Na3Ag5Se4 (P-43m)

Na3Ag5Se4 was derived from Cu2Se (Fm-3m) by replacing Cu by Na, then replacing 62.5% of the Na by Ag in an ordered pattern.

Structure relaxed by r2SCAN in the program VASP. Also run on that structure: the hybrid HSE03 (VASP). Relaxed separately: LDA (VASP) and the machine-learned potential PET-MAD-S 1.6.

Computing times, on virtual CPUs of a shared server
Method | k-points | One run
r2SCAN (VASP) | 4×4×4 | not given
r2SCAN (GPAW) | 4×4×4 | 6.3 min on 8 CPUs
LDA (VASP) | 4×4×4 | not given
LAK (VASP) | 4×4×4 | not given
HSE03 (VASP) | 2×2×2 | not given
PET-MAD-S 1.6 | n/a | under 1 s on 1 CPU
One run is the wall time to compute the 12-atom cell from scratch, at fixed geometry with those k-points, plus any analysis of its bands, orbitals and charges, which differs between methods.

The crystal is cubic, P-43m (No. 215), with a = 6.466 Å. Its sites are Na 3d (0, 0, 1/2); Ag 1b (1/2, 1/2, 1/2), 3c (0, 1/2, 1/2), 1a (0, 0, 0); Se 4e (0.251, 0.251, 0.749).

Property | r2SCAN | HSE03 | LDA | PET-MAD-S 1.6
Band gap (eV) | 0.09 | 0.47 | 0.00 | n/a
Volume per atom (Å³) | 22.53 | n/a | 20.85 | 22.83
Bulk modulus (GPa) | n/a | n/a | n/a | 44

The r2SCAN gap is so narrow that the bands may be crossed or inverted.

At 0 K, LDA finds a vibration that is very soft or unstable. Its r2SCAN energy of mixing from Na2Se and Ag2Se in the Fm-3m structure is −5 meV/atom.